Relaxed structures: Ni2Ga3

In Ni2Ga3, every Ni atom was replaced by Ag or Pt. Each began in the structure of Ni2Ga3, and the atoms and the lattice relaxed within its symmetry.

Ni2Ga3 (P-3m1), relaxed in SCAN (VASP):
{"group": "P-3m1", "cell": {"a": 3.996, "c": 4.831}, "sites": [["Ga", "1a", 0, 0, 0], ["Ga", "2d", "1/3", "2/3", 0.6416], ["Ni", "2d", "1/3", "2/3", 0.1435]]}

Ni2Ga3 (P-3m1), relaxed in AM05 (SIESTA):
{"group": "P-3m1", "cell": {"a": 4.007, "c": 4.843}, "sites": [["Ga", "1a", 0, 0, 0], ["Ga", "2d", "1/3", "2/3", 0.6392], ["Ni", "2d", "1/3", "2/3", 0.1402]]}

Ag2Ga3 (P-3m1), relaxed in SCAN (VASP):
{"group": "P-3m1", "cell": {"a": 4.369, "c": 5.546}, "sites": [["Ag", "2d", "1/3", "2/3", 0.1667], ["Ga", "1a", 0, 0, 0], ["Ga", "2d", "1/3", "2/3", 0.638]]}

Ag2Ga3 (P-3m1), relaxed in AM05 (SIESTA):
{"group": "P-3m1", "cell": {"a": 4.429, "c": 5.442}, "sites": [["Ag", "2d", "1/3", "2/3", 0.1494], ["Ga", "1a", 0, 0, 0], ["Ga", "2d", "1/3", "2/3", 0.6323]]}

Pt2Ga3 (P-3m1), relaxed in SCAN (VASP):
{"group": "P-3m1", "cell": {"a": 4.185, "c": 5.231}, "sites": [["Ga", "1a", 0, 0, 0], ["Ga", "2d", "1/3", "2/3", 0.6443], ["Pt", "2d", "1/3", "2/3", 0.17]]}

Pt2Ga3 (P-3m1), relaxed in AM05 (SIESTA):
{"group": "P-3m1", "cell": {"a": 4.263, "c": 5.209}, "sites": [["Ga", "1a", 0, 0, 0], ["Ga", "2d", "1/3", "2/3", 0.6425], ["Pt", "2d", "1/3", "2/3", 0.1594]]}

Pt2Ga3 (P-3m1), held on the lattice of Ni2Ga3, relaxed in PBEsol (VASP):
{"group": "P-3m1", "cell": {"a": 4.009, "c": 4.848}, "sites": [["Ga", "1a", 0, 0, 0], ["Ga", "2d", "1/3", "2/3", 0.6427], ["Pt", "2d", "1/3", "2/3", 0.1619]]}

Pt2Ga3 (P-3m1), held on the lattice of Ni2Ga3, relaxed in SCAN (VASP):
{"group": "P-3m1", "cell": {"a": 3.997, "c": 4.831}, "sites": [["Ga", "1a", 0, 0, 0], ["Ga", "2d", "1/3", "2/3", 0.6432], ["Pt", "2d", "1/3", "2/3", 0.1628]]}

Pt2Ga3 (P-3m1), held on the lattice of Ni2Ga3, relaxed in AM05 (SIESTA):
{"group": "P-3m1", "cell": {"a": 4.007, "c": 4.844}, "sites": [["Ga", "1a", 0, 0, 0], ["Ga", "2d", "1/3", "2/3", 0.6423], ["Pt", "2d", "1/3", "2/3", 0.1607]]}
